Relaxed structures: Cs2H2SSe

In Cs2H2SSe, a fraction x of the S atoms was replaced by Te. Every composition used one cell of 12 atoms with 2 of these sites, and the atoms and the lattice relaxed.

Cs4H4TeSSe2 (Cm), relaxed in rMS-RPBEl (VASP) (doubtful: it relaxed to a cell whose proportions differ from the given one's by over 8%):
{"group": "Cm", "cell": {"a": 10.623, "b": 12.034, "c": 8.821, "beta": 117.72}, "sites": [["Cs", "2a", 0.2555, 0, 0.4835], ["Cs", "2a", 0.2881, 0.5, 0.5445], ["Cs", "4b", 0.2535, 0.2382, 0.007], ["H", "2a", 0.4383, 0.5, 0.0862], ["H", "2a", 0.4703, 0, 0.1604], ["H", "4b", 0.0799, 0.2564, 0.3955], ["S", "2a", 0.0229, 0, 0.0105], ["Se", "4b", 0.0139, 0.2546, 0.5107], ["Te", "2a", 0.0195, 0.5, 0.0053]]}

Cs4H4TeSSe2 (Cm), relaxed in HSE06 (our DFT code) (doubtful: it relaxed to a cell whose proportions differ from the given one's by over 8%):
{"group": "Cm", "cell": {"a": 9.995, "b": 11.593, "c": 8.311, "beta": 116.03}, "sites": [["Cs", "2a", 0.2564, 0, 0.4858], ["Cs", "2a", 0.2875, 0.5, 0.5421], ["Cs", "4b", 0.2567, 0.2402, 0.0052], ["H", "2a", 0.4285, 0.5, 0.0998], ["H", "2a", 0.4653, 0, 0.1694], ["H", "4b", 0.0854, 0.2575, 0.3856], ["S", "2a", 0.0148, 0, 0.0132], ["Se", "4b", 0.0146, 0.2547, 0.5076], ["Te", "2a", 0.0231, 0.5, 0.0097]]}

Cs2H2TeSe (P1), relaxed in PBEsol (our DFT code):
12
Lattice="-4.9005 5.8201 -0.1517 4.9111 5.8126 0.035 3.3677 -0.064 -7.3588" pbc="T T T"
Cs 1.475 2.853 -3.772
Se -0.922 5.763 -3.833
Cs 1.48 8.67 -3.83
Se 3.984 5.759 -3.74
H -2.067 5.78 -2.889
H 2.839 5.776 -2.796
H -1.294 8.686 -1.258
H -1.3 2.869 -1.2
Te 2.289 2.879 -0.067
Cs -0.16 5.79 -0.082
Te 2.294 8.695 -0.125
Cs 4.746 5.786 0.011

Cs2H2TeSe (P1), relaxed in r2SCAN (our DFT code):
12
Lattice="-5.0521 5.8899 -0.1457 5.063 5.8824 0.0355 3.4788 -0.0703 -7.5076" pbc="T T T"
Se -0.949 5.829 -3.918
Cs 1.535 8.771 -3.889
Cs 1.53 2.884 -3.834
Se 4.108 5.826 -3.827
H -2.068 5.839 -2.965
H 2.99 5.835 -2.874
H -1.41 8.792 -1.263
H -1.415 2.906 -1.208
Cs -0.16 5.861 -0.086
Te 2.373 8.802 -0.101
Te 2.367 2.916 -0.046
Cs 4.898 5.857 0.005

Cs2H2TeSe (P1), relaxed in rMS-RPBEl (VASP):
12
Lattice="-5.435 6.0864 -0.0048 5.4472 6.0762 -0.1062 3.965 -0.0777 -8.0781" pbc="T T T"
Cs 9.23 5.975 -8.172
Cs 3.789 5.98 -8.121
Se -0.864 6.018 -4.184
Se 4.577 6.013 -4.235
Cs 1.728 9.057 -4.157
Cs 1.721 2.976 -4.102
H 3.463 6.021 -3.262
H -1.978 6.026 -3.212
H -1.636 9.089 -1.2
H -1.642 3.007 -1.145
Te 2.539 3.014 -0.09
Te 2.545 9.095 -0.146

Cs2H2TeSe (P1), relaxed in HSE06 (our DFT code):
12
Lattice="-5.1204 5.8807 -0.0741 5.1315 5.8719 -0.0339 3.6341 -0.073 -7.6376" pbc="T T T"
Se -0.894 5.818 -3.955
Cs 1.598 8.754 -3.953
Cs 1.592 2.878 -3.899
Se 4.232 5.814 -3.934
H -2.016 5.827 -3.005
H 3.11 5.822 -2.985
H -1.457 2.902 -1.165
H -1.451 8.779 -1.219
Te 2.395 2.911 -0.076
Cs -0.156 5.852 -0.069
Te 2.401 8.788 -0.13
Cs 4.969 5.847 -0.049
